Relaxed structures: In7NP6

In In7NP6, one In atom in 21 (site 3 of 7) was replaced by Si or Ge. All runs used one cell of 42 atoms, in which the atoms and the lattice relaxed.

In7NP6 (Cm), relaxed in r2SCAN:
{"group": "Cm", "cell": {"a": 7.085, "b": 4.091, "c": 23.546, "beta": 95.77}, "sites": [["In", "2a", 0.067, 0.5, 0.7008], ["In", "2a", 0.1461, 0, 0.4382], ["In", "2a", 0.2144, 0.5, 0.1431], ["In", "2a", 0.2827, 0, 0.8481], ["In", "2a", 0.362, 0.5, 0.5859], ["In", "2a", 0.4302, 0, 0.2906], ["In", "2a", 0.4985, 0.5, 0.9956], ["N", "2a", 0.3928, 0.5, 0.6785], ["P", "2a", 0.0348, 0, 0.1044], ["P", "2a", 0.1033, 0.5, 0.8099], ["P", "2a", 0.1822, 0, 0.5467], ["P", "2a", 0.2506, 0.5, 0.2519], ["P", "2a", 0.319, 0, 0.957], ["P", "2a", 0.4664, 0, 0.3993]]}

In7NP6 (Cm), relaxed in PBEsol:
{"group": "Cm", "cell": {"a": 7.051, "b": 4.071, "c": 23.447, "beta": 95.78}, "sites": [["In", "2a", 0.0669, 0.5, 0.7006], ["In", "2a", 0.1461, 0, 0.4383], ["In", "2a", 0.2144, 0.5, 0.1431], ["In", "2a", 0.2827, 0, 0.8481], ["In", "2a", 0.362, 0.5, 0.586], ["In", "2a", 0.4302, 0, 0.2907], ["In", "2a", 0.4985, 0.5, 0.9956], ["N", "2a", 0.3929, 0.5, 0.6787], ["P", "2a", 0.0348, 0, 0.1044], ["P", "2a", 0.1033, 0.5, 0.8099], ["P", "2a", 0.1822, 0, 0.5467], ["P", "2a", 0.2506, 0.5, 0.2518], ["P", "2a", 0.3189, 0, 0.957], ["P", "2a", 0.4664, 0, 0.3993]]}

In7NP6 (started in Cm), relaxed in HSE06:
{"group": "R3m", "cell": {"a": 4.09, "c": 69.964}, "sites": [["In", "3a", 0, 0, 0.146], ["In", "3a", 0, 0, 0.2827], ["In", "3a", 0, 0, 0.4302], ["In", "3a", 0, 0, 0.567], ["In", "3a", 0, 0, 0.7144], ["In", "3a", 0, 0, 0.8618], ["In", "3a", 0, 0, 0.9985], ["N", "3a", 0, 0, 0.8928], ["P", "3a", 0, 0, 0.0348], ["P", "3a", 0, 0, 0.1824], ["P", "3a", 0, 0, 0.319], ["P", "3a", 0, 0, 0.4666], ["P", "3a", 0, 0, 0.6034], ["P", "3a", 0, 0, 0.7507]]}

Si substituting for In (site 3 of 7) in In7NP6 (Cm), 1 in 21, relaxed in r2SCAN:
42
Lattice="-6.1158 -3.531 0.0002 6.1155 -3.5303 -0.0001 2.0382 1.1767 23.3396" pbc="T T T"
In -2.039 -3.519 0.091
In 2.028 -3.536 0.09
In 0.01 -0.006 0.09
P 4.077 -2.353 0.947
P -4.078 -2.354 0.981
P 0 -2.354 0.981
In 4.077 -2.353 3.542
In -4.078 -2.354 3.566
In 0 -2.355 3.566
P -0.005 -4.71 4.438
P 4.077 -4.703 4.433
P 2.042 -1.179 4.433
In -0.003 -4.709 7.034
In 4.077 -4.705 7.027
In 2.04 -1.178 7.027
N -2.047 -3.526 7.53
N 2.046 -3.526 7.53
N 0 -0.01 7.53
In -2.051 -3.524 9.674
In 2.049 -3.524 9.674
In 0 -0.014 9.674
P 2.016 -5.872 10.64
P -0.001 -2.379 10.64
P 4.098 -2.341 10.638
In 2.014 -5.871 13.146
In -0.001 -2.382 13.146
In 4.101 -2.34 13.145
P -2.039 -1.177 14.019
P 2.038 -1.177 14.019
P -0.001 -4.708 14.282
In -2.039 -1.177 16.513
In 2.038 -1.177 16.513
Si -0.001 -4.708 16.557
P -1.862 -3.633 17.364
P 1.861 -3.633 17.365
P 6.115 -3.326 17.364
In -1.995 -3.556 19.962
In 1.995 -3.556 19.963
In 6.116 -3.48 19.962
P -4.044 -2.373 20.841
P 4.045 -2.372 20.841
P 0 -2.316 20.841

Si substituting for In (site 3 of 7) in In7NP6 (Cm), 1 in 21, relaxed in PBEsol:
42
Lattice="-6.086 -3.5138 0.0003 6.0855 -3.513 -0.0002 2.0278 1.1708 23.2435" pbc="T T T"
In -2.029 -3.501 0.089
In 2.018 -3.519 0.088
In 0.011 -0.007 0.089
P 4.057 -2.342 0.946
P -4.058 -2.342 0.983
P 0 -2.343 0.983
In 4.058 -2.342 3.523
In 2.027 -5.855 3.55
In 0 -2.343 3.55
P -0.005 -4.687 4.423
P 4.057 -4.679 4.418
P 2.033 -1.174 4.418
In -0.003 -4.686 7.008
In 4.057 -4.682 6.999
In 2.03 -1.172 6.999
N -2.037 -3.508 7.493
N 2.035 -3.509 7.493
N 0 -0.01 7.492
In -2.042 -3.506 9.634
In 2.04 -3.506 9.634
In 0 -0.015 9.634
P 2.006 -5.843 10.593
P -0.001 -2.368 10.593
P 4.078 -2.33 10.592
In 2.002 -5.841 13.091
In -0.001 -2.372 13.091
In 4.082 -2.327 13.09
P -2.029 -1.171 13.959
P 2.028 -1.172 13.959
P -0.001 -4.685 14.216
In -2.029 -1.171 16.446
In 2.028 -1.172 16.446
Si -0.001 -4.685 16.489
P -1.859 -3.613 17.297
P 1.856 -3.612 17.297
P 6.085 -3.316 17.297
In -1.984 -3.539 19.879
In 1.984 -3.539 19.879
In 6.086 -3.461 19.879
P -4.023 -2.362 20.761
P 4.023 -2.362 20.76
P 0 -2.303 20.761

Si substituting for In (site 3 of 7) in In7NP6 (Cm), 1 in 21, relaxed in HSE06:
42
Lattice="-6.1083 -3.5267 -0.0001 6.1083 -3.5266 0.0001 2.0364 1.1757 23.3175" pbc="T T T"
In -2.036 -3.515 0.089
In 2.027 -3.532 0.089
In 0.01 -0.006 0.089
P 4.073 -2.351 0.946
P -4.072 -2.351 0.978
P 0 -2.351 0.978
In 4.073 -2.351 3.539
In -4.073 -2.351 3.561
In 0 -2.352 3.561
P -0.004 -4.704 4.432
P 4.072 -4.698 4.428
P 2.04 -1.178 4.428
In -0.002 -4.703 7.027
In 4.072 -4.699 7.02
In 2.039 -1.177 7.02
N -2.044 -3.522 7.528
N 2.044 -3.522 7.528
N 0 -0.009 7.528
In -2.048 -3.52 9.664
In 2.047 -3.52 9.664
In 0 -0.014 9.664
P 2.015 -5.866 10.631
P 0 -2.376 10.631
P 4.093 -2.339 10.63
In 2.014 -5.865 13.134
In 0 -2.377 13.134
In 4.095 -2.338 13.133
P -2.036 -1.175 14.007
P 2.036 -1.176 14.007
P 0 -4.702 14.265
Si 0 -4.702 16.54
In -2.036 -1.175 16.497
In 2.036 -1.175 16.497
P -1.861 -3.628 17.348
P 1.861 -3.628 17.348
P 6.109 -3.324 17.348
In -1.992 -3.551 19.943
In 1.993 -3.551 19.943
In 6.109 -3.476 19.943
P -4.04 -2.37 20.82
P 4.04 -2.369 20.82
P 0 -2.314 20.82

Ge substituting for In (site 3 of 7) in In7NP6 (Cm), 1 in 21, relaxed in r2SCAN:
42
Lattice="-6.1259 -3.5368 0.0002 6.1254 -3.5359 -0.0001 2.0413 1.1785 23.3818" pbc="T T T"
In -2.042 -3.527 0.105
In 2.034 -3.54 0.105
In 0.008 -0.005 0.105
P -4.084 -2.358 0.99
P 0 -2.358 0.99
P 4.084 -2.357 0.964
In -4.084 -2.358 3.575
In 0 -2.358 3.575
In 4.084 -2.357 3.556
P -0.004 -4.717 4.444
P 4.083 -4.712 4.441
P 2.045 -1.181 4.441
In -0.002 -4.716 7.038
In 4.083 -4.713 7.033
In 2.043 -1.18 7.033
N -2.048 -3.533 7.534
N 2.046 -3.534 7.535
N 0 -0.007 7.534
In -2.053 -3.531 9.68
In 2.051 -3.531 9.68
In 0 -0.012 9.68
P 2.024 -5.884 10.639
P -0.001 -2.378 10.639
P 4.1 -2.348 10.638
In 2.029 -5.888 13.148
In -0.001 -2.371 13.148
In 4.095 -2.351 13.147
P -2.043 -1.179 14.042
P 2.041 -1.179 14.042
P -0.001 -4.716 14.22
In -2.042 -1.179 16.543
In 2.042 -1.179 16.543
Ge -0.001 -4.715 16.58
P -1.921 -3.607 17.427
P 1.919 -3.607 17.427
P 6.125 -3.396 17.427
In -2.009 -3.555 20.022
In 2.009 -3.555 20.022
In 6.126 -3.498 20.021
P -4.06 -2.372 20.899
P 4.059 -2.371 20.899
P 0 -2.329 20.899

Ge substituting for In (site 3 of 7) in In7NP6 (Cm), 1 in 21, relaxed in PBEsol:
42
Lattice="-6.0964 -3.5197 0.0004 6.0958 -3.5187 -0.0002 2.0309 1.1726 23.2854" pbc="T T T"
In -2.033 -3.51 0.103
In 2.024 -3.524 0.103
In 0.008 -0.005 0.103
P -4.065 -2.346 0.991
P 0 -2.347 0.991
P 4.064 -2.346 0.963
In 4.064 -2.346 3.538
In -4.065 -2.346 3.558
In 0 -2.347 3.558
P -0.004 -4.695 4.429
P 4.063 -4.688 4.425
P 2.035 -1.175 4.425
In -0.002 -4.693 7.011
In 4.063 -4.69 7.005
In 2.033 -1.174 7.005
N -2.038 -3.516 7.497
N 2.036 -3.517 7.497
N 0 -0.007 7.497
In -2.044 -3.513 9.64
In 2.041 -3.514 9.64
In 0 -0.013 9.64
P 2.013 -5.856 10.593
P -0.001 -2.367 10.593
P 4.08 -2.336 10.591
In 2.018 -5.859 13.093
In -0.001 -2.361 13.093
In 4.076 -2.339 13.092
P -2.033 -1.173 13.983
P 2.031 -1.174 13.982
P -0.002 -4.693 14.152
Ge -0.001 -4.693 16.511
In -2.033 -1.173 16.476
In 2.031 -1.174 16.476
P -1.918 -3.587 17.36
P 1.915 -3.586 17.36
P 6.095 -3.386 17.359
In -1.999 -3.539 19.938
In 1.998 -3.538 19.939
In 6.096 -3.48 19.938
P -4.039 -2.361 20.818
P 4.038 -2.36 20.817
P -0.001 -2.317 20.818

Ge substituting for In (site 3 of 7) in In7NP6 (Cm), 1 in 21, relaxed in HSE06:
42
Lattice="-6.1192 -3.5329 -0.0001 6.1192 -3.5329 0.0001 2.04 1.1778 23.3567" pbc="T T T"
In -2.04 -3.524 0.104
In 2.033 -3.537 0.104
In 0.007 -0.004 0.104
P -4.08 -2.355 0.986
P 0 -2.355 0.986
P 4.08 -2.355 0.962
In -4.08 -2.355 3.569
In 0 -2.355 3.569
In 4.08 -2.355 3.552
P -0.003 -4.712 4.437
P 4.08 -4.707 4.435
P 2.043 -1.179 4.435
In -0.002 -4.711 7.03
In 4.08 -4.708 7.026
In 2.042 -1.179 7.026
N -2.045 -3.53 7.532
N 2.045 -3.53 7.532
N 0 -0.006 7.532
In -2.05 -3.527 9.669
In 2.049 -3.527 9.669
In 0 -0.011 9.669
P 2.022 -5.878 10.63
P 0 -2.375 10.63
P 4.097 -2.345 10.629
In 2.03 -5.882 13.135
In 0 -2.367 13.135
In 4.09 -2.349 13.134
P -2.04 -1.178 14.028
P 2.04 -1.178 14.028
P 0 -4.71 14.206
In -2.04 -1.177 16.525
In 2.04 -1.178 16.525
Ge 0 -4.71 16.564
P -1.918 -3.603 17.407
P 1.919 -3.603 17.408
P 6.119 -3.393 17.408
In -2.007 -3.551 20
In 2.008 -3.551 20
In 6.12 -3.495 20
P -4.055 -2.369 20.874
P 4.056 -2.369 20.874
P 0 -2.328 20.874
